Relaxed structures: ScSbSeTe2

In a sheet of ScSbSeTe2, a fraction x of the Se atoms was replaced by S. Every composition used one cell of 15 atoms with 3 of these sites, and the atoms and the in-plane lattice relaxed.

A sheet of Sc3Sb3Se2STe6, relaxed in PBEsol (VASP):
15
Lattice="0 7.0098 0 -6.0707 -3.5049 0 0 0 19.8363" pbc="T T F"
Te -2.071 1.141 6.526
Te -3.999 4.646 6.526
Te 0 4.729 6.526
Sc -4.129 -0.047 8.107
Sc 0 0.095 8.107
Sc -1.941 3.457 8.107
S 0 2.337 9.614
Se -2.024 -1.168 9.703
Se -4.047 2.337 9.703
Sb -4.047 -2.336 11.55
Sb -2.023 1.168 11.55
Sb 0 4.673 11.55
Te -4.023 0.014 13.317
Te -2.048 3.519 13.317
Te 0 6.981 13.317

A sheet of Sc3Sb3SeS2Te6, relaxed in PBEsol (VASP):
15
Lattice="0 6.9732 0 -6.039 -3.4866 0 0 0 19.7812" pbc="T T F"
Te -5.989 1.191 6.524
Te -2.063 1.191 6.524
Te -4.026 4.591 6.524
Sc -4.026 -0.099 8.122
Sc -0.086 0.049 8.122
Sc -1.927 3.536 8.122
S -2.013 -1.162 9.626
S 0 2.324 9.626
Se -4.026 2.324 9.683
Sb -4.026 -2.323 11.485
Sb -2.012 1.161 11.485
Sb -0.001 4.648 11.485
Te -4.026 0.025 13.262
Te -6.017 3.474 13.262
Te -2.035 3.474 13.262

A sheet of ScSbSTe2, relaxed in PBEsol (VASP):
15
Lattice="0 6.9338 0 -6.0048 -3.4669 0 0 0 19.726" pbc="T T F"
Te -4.003 -2.311 6.519
Te -2.002 1.156 6.519
Te 0 4.623 6.519
Sc -4.003 0 8.136
Sc 0 0 8.136
Sc -2.002 3.467 8.136
S -2.002 -1.156 9.625
S -4.003 2.311 9.625
S 0 2.311 9.625
Sb -4.003 -2.311 11.419
Sb -2.002 1.156 11.419
Sb 0 4.623 11.419
Te -4.003 0 13.206
Te 0 0 13.206
Te -2.002 3.467 13.206
